Relaxed structures: Hf2ZrTiN4

Biaxial strain was applied to Hf2ZrTiN4 in the (001) plane. Positive strain is tensile. Indices refer to the conventional cell of the ordered crystal (Pmm2). The atoms and the rest of the lattice relaxed, so that the only stress is the imposed one.

Hf2ZrTiN4 (Pmm2), -2% biaxial strain in the (001) plane, relaxed in PBE (VASP):
{"group": "Pmm2", "cell": {"a": 3.121, "b": 4.403, "c": 6.446}, "sites": [["Hf", "1a", 0, 0, 0.0019], ["Hf", "1d", 0.5, 0.5, 0.743], ["N", "1b", 0, 0.5, 0.5068], ["N", "1b", 0, 0.5, 0.9935], ["N", "1c", 0.5, 0, 0.2532], ["N", "1c", 0.5, 0, 0.7473], ["Ti", "1a", 0, 0, 0.4968], ["Zr", "1d", 0.5, 0.5, 0.2575]]}

Hf2ZrTiN4 (Pmm2), -1% biaxial strain in the (001) plane, relaxed in PBE (VASP):
{"group": "Pmm2", "cell": {"a": 3.153, "b": 4.448, "c": 6.399}, "sites": [["Hf", "1a", 0, 0, 0.0021], ["Hf", "1d", 0.5, 0.5, 0.7432], ["N", "1b", 0, 0.5, 0.5069], ["N", "1b", 0, 0.5, 0.9935], ["N", "1c", 0.5, 0, 0.2528], ["N", "1c", 0.5, 0, 0.7477], ["Ti", "1a", 0, 0, 0.4964], ["Zr", "1d", 0.5, 0.5, 0.2573]]}

Hf2ZrTiN4 (Pmm2), +1% biaxial strain in the (001) plane, relaxed in PBE (VASP):
{"group": "Pmm2", "cell": {"a": 3.216, "b": 4.538, "c": 6.311}, "sites": [["Hf", "1a", 0, 0, 0.0025], ["Hf", "1d", 0.5, 0.5, 0.7436], ["N", "1b", 0, 0.5, 0.507], ["N", "1b", 0, 0.5, 0.9938], ["N", "1c", 0.5, 0, 0.2519], ["N", "1c", 0.5, 0, 0.7484], ["Ti", "1a", 0, 0, 0.4957], ["Zr", "1d", 0.5, 0.5, 0.2571]]}

Hf2ZrTiN4 (Pmm2), +2% biaxial strain in the (001) plane, relaxed in PBE (VASP):
{"group": "Pmm2", "cell": {"a": 3.248, "b": 4.583, "c": 6.271}, "sites": [["Hf", "1a", 0, 0, 0.0025], ["Hf", "1d", 0.5, 0.5, 0.7439], ["N", "1b", 0, 0.5, 0.507], ["N", "1b", 0, 0.5, 0.994], ["N", "1c", 0.5, 0, 0.2517], ["N", "1c", 0.5, 0, 0.7486], ["Ti", "1a", 0, 0, 0.4955], ["Zr", "1d", 0.5, 0.5, 0.2568]]}

Hf2ZrTiN4 (Pmm2), +2% biaxial strain in the (001) plane, other dimensions held, relaxed in PBE (VASP):
{"group": "Pmm2", "cell": {"a": 3.248, "b": 4.583, "c": 6.354}, "sites": [["Hf", "1a", 0, 0, 0.0028], ["Hf", "1d", 0.5, 0.5, 0.7433], ["N", "1b", 0, 0.5, 0.5075], ["N", "1b", 0, 0.5, 0.9935], ["N", "1c", 0.5, 0, 0.2507], ["N", "1c", 0.5, 0, 0.7498], ["Ti", "1a", 0, 0, 0.4949], ["Zr", "1d", 0.5, 0.5, 0.2575]]}
